Orthorhombic Ba2PtPdPb4 from first principles

Ba2PtPdPb4 was built from Ba2PtPdSn4 (Amm2) by replacing Sn by Pb.

VASP relaxed the cell in r2SCAN, with PBE PAW potentials (Pd, Ba_sv_GW, Pt, Pb_d), a 520 eV cutoff, Gaussian smearing of 0.1 eV. A copy was also relaxed with PBEsol (VASP) and the machine-learned potential MACE-MPA-0.

Computing times, on virtual CPUs of a shared Intel Xeon server
Method | k-points | One run
r2SCAN (VASP) | 5×9×9 | not given
r2SCAN (GPAW) | 5×9×9 | 10 min on 8 CPUs
PBEsol (VASP) | 5×9×9 | not given
MS-B86bl (VASP) | 5×9×9 | not given
r2SCAN+rVV10 (VASP) | 5×9×9 | not given
MACE-MPA-0 | n/a | under 1 s on 1 CPU
PBEsol+DMFT (w2dynamics) | 8×8×4 | not given
One run is the wall time to compute the 8-atom cell from scratch, at fixed geometry with those k-points, plus any analysis of its bands, orbitals and charges, which differs between methods. DMFT's k-points and times are for primitive cells, which can have fewer atoms, and one run covers its bands and all the iterations of its loop.

The density of states is a broadened average over interpolated bands, and can be 20% or more from the value at the Fermi level itself.

data_Ba2PtPdPb4
_symmetry_space_group_name_H-M 'Amm2'
_symmetry_Int_Tables_number 38
_cell_length_a 8.018
_cell_length_b 4.642
_cell_length_c 12.434
_cell_angle_alpha 90
_cell_angle_beta 90
_cell_angle_gamma 90
loop_
_atom_site_label
_atom_site_fract_x
_atom_site_fract_y
_atom_site_fract_z
Pd1 0 0 0.2686
Pb1 0.1979 0 0.7119
Pb2 0.3012 0 0.4023
Ba1 0 0 0.9945
Ba2 0.5 0 0.1217
Pt1 0.5 0 0.8488

Formation energy (eV/atom): r2SCAN gives −0.659, PBEsol gives −0.570, MACE-MPA-0 gives −0.524
Volume per atom (Å³): r2SCAN gives 28.93, PBEsol gives 27.75, MACE-MPA-0 gives 29.56
Bulk modulus (GPa): MACE-MPA-0 gives 36
Density of states at E_F (states/eV per atom): r2SCAN gives 0.36, PBEsol gives 0.39

It has no band gap in r2SCAN. Dynamical mean-field theory (PBEsol+DMFT in w2dynamics; U = 5.1 eV and J = 0.7 eV on Pd d) describes the paramagnet at 600 K. Such results depend on U and J. The paramagnet is a Fermi liquid. It has a mass enhancement of 1.0 and no large unscreened d moment.

At 0 K, MACE-MPA-0 finds no imaginary vibration in a supercell of 64 atoms.